Crystal record: Cu2InAlSSe3 (P1)

The starting structure is a calculated one from the Open Quantum Materials Database.

Structure relaxed by HSE06 in the program VASP. Also run on that structure: optB86b-vdW+U (VASP; U = 7 eV on Cu d). Relaxed separately: r2SCAN (VASP).

Computing times, on virtual CPUs of a shared Intel Xeon server
Method | k-points | One run
HSE06 (VASP) | 2×2×2 | not given
r2SCAN (VASP) | 5×5×4 | not given
optB86b-vdW+U (VASP) | 5×5×4 | not given
SCAN (GPAW) | 5×5×4 | 3.5 min on 6 CPUs
TASK (VASP) | 5×5×4 | not given
PBE0 (VASP) | 3×3×3 | not given
One run is the wall time to compute the 8-atom cell from scratch, at fixed geometry with those k-points, plus any analysis of its bands, orbitals and charges, which differs between methods. Semilocal runs correct the energies, forces and stresses of HSE06 (VASP) for a coarse k-mesh, and a single run's time leaves them out.

The formation energy's elemental references include the S8 molecule. Optical values are for the mean permittivity over polarisations, from direct transitions, broadened by 0.1 eV or more, and lack excitons, local fields and phonons. They have a k-mesh of their own (8×8×6), which can leave them a few per cent off. For HSE06 they come from its own bands, often on a coarser mesh. The onset of absorption is not the band gap. In tests on known crystals, it was typically 23% too low in PBEsol and 8% too low in r2SCAN, but 9% too high with the hybrid HSE06. In tests on transparent crystals, the index at 589 nm was typically 11% too high in PBEsol and 6% too high in r2SCAN, and 3 or 4% off with the hybrid HSE06. The HSE06 k-mesh is coarse, which can put its gap about 0.1 eV off.

The crystal is triclinic, P1 (No. 1), with a = 5.652 Å, b = 5.658 Å, c = 6.872 Å, α = 114.1°, β = 114.0°, γ = 90.1°. Its sites are Al (0.523, 0.524, 0.006); S (0.636, 0.650, 0.775); Cu (0.998, 0.001, 0.000), (0.291, 0.763, 0.526); Se (0.377, 0.872, 0.247), (0.899, 0.406, 0.248), (0.168, 0.144, 0.775); In (0.766, 0.275, 0.514).

Property | Method and value
Band gap (eV) | HSE06 gives 1.69, r2SCAN gives 0.82, optB86b-vdW+U gives 1.07
Formation energy (eV/atom) | HSE06 gives −0.730, r2SCAN gives −0.693
Volume per atom (Å³) | HSE06 gives 22.45, r2SCAN gives 22.17
Onset of strong absorption (10 per μm), in eV | HSE06 gives 2.96, r2SCAN gives 2.00
Reflectance at 589 nm (%) | HSE06 gives 22.6, r2SCAN gives 30.2
Refractive index at 589 nm | HSE06 gives 2.79, r2SCAN gives 3.30

In HSE06 the gap is direct; the valence edge is mainly Cu d and Se p. PBE0 typically makes a semiconductor's gap 0.5 eV too wide. The hybrid PBE0 in the program VASP disagrees on the band gap, giving 2.29 eV. Local-orbital PBEsol in the program GPAW disagrees on the band gap, giving 0.34 eV.

At 0 K, the machine-learned potential PET-OMAD-S finds no imaginary vibration in a supercell of 64 atoms.